Mg2AuAgZnCd (P3m1)

Mg2AuAgZnCd was modelled from Li2AuAgZn2 (P-6m2; itself made from LiAuSn by substitution) by replacing Li by Mg, then making a 2 + 2 superlattice of Zn and Cd (0001) planes.

Method
The geometry is from PBE (VASP, 450 eV cutoff) under symmetry constraints. Values from the machine-learned potential MACE-MPA-0 follow a separate relaxation.

Computing times, on virtual CPUs of a shared server
Method | k-points | One run
PBE (VASP) | 9×9×3 | 3.9 min on 1 CPU
MACE-MPA-0 | n/a | under 1 s on 1 CPU
One run is the wall time to compute the 12-atom cell from scratch, at fixed geometry with those k-points, plus any analysis of its bands, orbitals and charges, which differs between methods.

A machine-learned potential finds that this structure, once disturbed, distorts and gains at least 20 meV per atom. The density of states is a broadened average over interpolated bands, and can be 20% or more from the value at the Fermi level itself. The k-mesh alone can make changes of about 3% in the density of states, so its trend here is hardly resolved.

Structure
data_Mg2AuAgZnCd
_symmetry_space_group_name_H-M 'P3m1'
_symmetry_Int_Tables_number 156
_cell_length_a 4.672
_cell_length_b 4.672
_cell_length_c 11.969
_cell_angle_alpha 90
_cell_angle_beta 90
_cell_angle_gamma 120
loop_
_atom_site_label
_atom_site_fract_x
_atom_site_fract_y
_atom_site_fract_z
Mg1 0.6667 0.3333 0.3783
Mg2 0.6667 0.3333 0.8689
Mg3 0.6667 0.3333 0.1254
Mg4 0.6667 0.3333 0.6256
Cd1 0.3333 0.6667 0.01
Zn1 0.3333 0.6667 0.5058
Cd2 0 0 0.2372
Zn2 0 0 0.7456
Ag1 0 0 0.9817
Ag2 0 0 0.5045
Au1 0.3333 0.6667 0.2738
Au2 0.3333 0.6667 0.7431

Properties
Formation energy (eV/atom): PBE gives −0.235, MACE-MPA-0 gives −0.223
Volume per atom (Å³): PBE gives 18.86, MACE-MPA-0 gives 18.82
Bulk modulus (GPa): MACE-MPA-0 gives 59
Density of states within 0.4 eV of E_F (states/eV per atom): PBE gives 0.27

It has no band gap in PBE. Local-orbital PBE in the program CP2K has no result, as it failed a test of convergence.

Stability
At 0 K, MACE-MPA-0 finds it unstable, with imaginary vibration in a supercell of 48 atoms (down to 26i cm⁻¹).